Computed properties of MgCuAs (P3m1)

The starting structure is a calculated one from the Alexandria database (agm003098908).

Method
The geometry is from r2SCAN (our DFT code, 500 eV cutoff) under symmetry constraints. Values from PBEsol (our DFT code), the machine-learned potential PET-OMat-S and r2SCAN+D3(BJ) (our DFT code) follow a separate relaxation.

Computing times, on virtual CPUs of a shared AMD EPYC server
Method | k-points | One run
r2SCAN (our DFT code) | 11×11×5 | 69 s on 1 CPU
r2SCAN (VASP) | 11×11×5 | not given
PBEsol (our DFT code) | 11×11×5 | 41 s on 1 CPU
r2SCAN+D3(BJ) (our DFT code) | 11×11×5 | 32 s on 1 CPU
HSE06 (VASP) | 10×10×6 | not given
HSE12s (our DFT code) | 10×10×5 | 56 s on 8 CPUs
PET-OMat-S | n/a | under 1 s on 1 CPU
One run is the wall time to compute the 6-atom cell from scratch, at fixed geometry with those k-points, plus any analysis of its bands, orbitals and charges, which differs between methods. HSE06 (VASP) takes its exact exchange from every second k-point along each axis.

The density of states is a broadened average over interpolated bands, and can be 20% or more from the value at the Fermi level itself.

Structure
The crystal is trigonal (P3m1). Its primitive cell in fractional coordinates:
a, b, c = 4.142, 4.142, 7.446 Å; α, β, γ = 90°, 90°, 120°
Mg 0 0 0.001
Mg 0.3333 0.6667 0.3176
Cu 0 0 0.658
Cu 0.6667 0.3333 0.8063
As 0.3333 0.6667 0.6675
As 0.6667 0.3333 0.1518

Properties
Property | Method and value
Formation energy (eV/atom) | r2SCAN gives −0.384, PBEsol gives −0.288, PET-OMat-S gives −0.291, r2SCAN+D3(BJ) gives −0.370
Volume per atom (Å³) | r2SCAN gives 18.44, PBEsol gives 18.10, PET-OMat-S gives 18.79, r2SCAN+D3(BJ) gives 17.95
Bulk modulus (GPa) | PBEsol gives 63, PET-OMat-S gives 56
Density of states at E_F (states/eV per atom) | r2SCAN gives 0.10, PBEsol gives 0.11, r2SCAN+D3(BJ) gives 0.09
Shear modulus (GPa) | PBEsol gives 22, PET-OMat-S gives 20
Highest phonon at Γ (cm⁻¹) | PBEsol gives 327, PET-OMat-S gives 324

It has no band gap in r2SCAN. It has none in HSE06 or HSE12s either.

Stability
At 0 K, PBEsol finds no imaginary vibration at the zone centre.